Relaxed structures: Ir4Rh5

One point defect at a time was put into Ir4Rh5: Rh-on-Ir antisite; O interstitial. The perfect cell has 27 atoms. Its lattice was held, and the atoms relaxed.

Ir4Rh5 (I4/mmm), relaxed in r2SCAN+D3(BJ)-ATM:
{"group": "I4/mmm", "cell": {"a": 8.091, "c": 3.813}, "sites": [["Ir", "8i", 0, 0.3356, 0], ["Rh", "2a", 0, 0, 0], ["Rh", "8h", 0.1673, 0.1673, 0.5]]}

A neutral Rh-on-Ir antisite in Ir4Rh5 (I4/mmm), 27-atom cell, relaxed in r2SCAN:
{"group": "Imm2", "cell": {"a": 8.104, "b": 11.456, "c": 8.104}, "sites": [["Ir", "2a", 0, 0, 0.3361], ["Ir", "4c", 0.1647, 0.5, 0.4993], ["Ir", "4d", 0, 0.3329, 0.664], ["Ir", "4d", 0, 0.3334, 0.3357], ["Ir", "8e", 0.1645, 0.1668, 0.4997], ["Rh", "2a", 0, 0, 0.0015], ["Rh", "2a", 0, 0, 0.6648], ["Rh", "4c", 0.1667, 0.5, 0.1669], ["Rh", "4c", 0.1677, 0.5, 0.8328], ["Rh", "4d", 0, 0.3334, 0.9999], ["Rh", "8e", 0.1674, 0.1667, 0.1674], ["Rh", "8e", 0.1677, 0.1672, 0.833]]}

A neutral Rh-on-Ir antisite in Ir4Rh5 (I4/mmm), 27-atom cell, relaxed in PBEsol:
{"group": "Imm2", "cell": {"a": 8.065, "b": 11.407, "c": 8.065}, "sites": [["Ir", "2a", 0, 0, 0.3356], ["Ir", "4c", 0.165, 0.5, 0.4995], ["Ir", "4d", 0, 0.3329, 0.6645], ["Ir", "4d", 0, 0.3334, 0.3352], ["Ir", "8e", 0.1648, 0.1668, 0.4998], ["Rh", "2a", 0, 0, 0.0012], ["Rh", "2a", 0, 0, 0.6649], ["Rh", "4c", 0.1668, 0.5, 0.167], ["Rh", "4c", 0.1676, 0.5, 0.8328], ["Rh", "4d", 0, 0.3334, 0.9999], ["Rh", "8e", 0.1673, 0.1667, 0.1673], ["Rh", "8e", 0.1676, 0.1671, 0.833]]}

A neutral Rh-on-Ir antisite in Ir4Rh5 (I4/mmm), 27-atom cell, relaxed in r2SCAN+D3(BJ)-ATM:
{"group": "Imm2", "cell": {"a": 8.091, "b": 11.439, "c": 8.091}, "sites": [["Ir", "2a", 0, 0, 0.664], ["Ir", "4c", 0.1648, 0.5, 0.5007], ["Ir", "4d", 0, 0.3329, 0.3358], ["Ir", "4d", 0, 0.3334, 0.6645], ["Ir", "8e", 0.1646, 0.1668, 0.5003], ["Rh", "2a", 0, 0, 0.3351], ["Rh", "2a", 0, 0, 0.9986], ["Rh", "4c", 0.1667, 0.5, 0.8331], ["Rh", "4c", 0.1677, 0.5, 0.1671], ["Rh", "4d", 0, 0.3334, 0.0001], ["Rh", "8e", 0.1673, 0.1667, 0.8327], ["Rh", "8e", 0.1676, 0.1671, 0.167]]}

A neutral O interstitial in Ir4Rh5 (I4/mmm), 27-atom cell, relaxed in r2SCAN:
{"group": "I4/mmm", "cell": {"a": 8.104, "c": 11.456}, "sites": [["Ir", "8i", 0, 0.3351, 0], ["Ir", "16n", 0, 0.3368, 0.3328], ["O", "2b", 0, 0, 0.5], ["Rh", "2a", 0, 0, 0], ["Rh", "4e", 0, 0, 0.3201], ["Rh", "8h", 0.1791, 0.1791, 0.5], ["Rh", "16m", 0.1669, 0.1669, 0.1665]]}

A neutral O interstitial in Ir4Rh5 (I4/mmm), 27-atom cell, relaxed in PBEsol:
{"group": "I4/mmm", "cell": {"a": 8.065, "c": 11.407}, "sites": [["Ir", "8j", 0, 0.3349, 0.5], ["Ir", "16n", 0, 0.3364, 0.1672], ["O", "2a", 0, 0, 0], ["Rh", "2b", 0, 0, 0.5], ["Rh", "4e", 0, 0, 0.1797], ["Rh", "8h", 0.1788, 0.1788, 0], ["Rh", "16m", 0.1669, 0.1669, 0.3335]]}

A neutral O interstitial in Ir4Rh5 (I4/mmm), 27-atom cell, relaxed in r2SCAN+D3(BJ)-ATM:
{"group": "I4/mmm", "cell": {"a": 8.091, "c": 11.439}, "sites": [["Ir", "8i", 0, 0.335, 0], ["Ir", "16n", 0, 0.3366, 0.3328], ["O", "2b", 0, 0, 0.5], ["Rh", "2a", 0, 0, 0], ["Rh", "4e", 0, 0, 0.3201], ["Rh", "8h", 0.179, 0.179, 0.5], ["Rh", "16m", 0.1668, 0.1668, 0.1665]]}
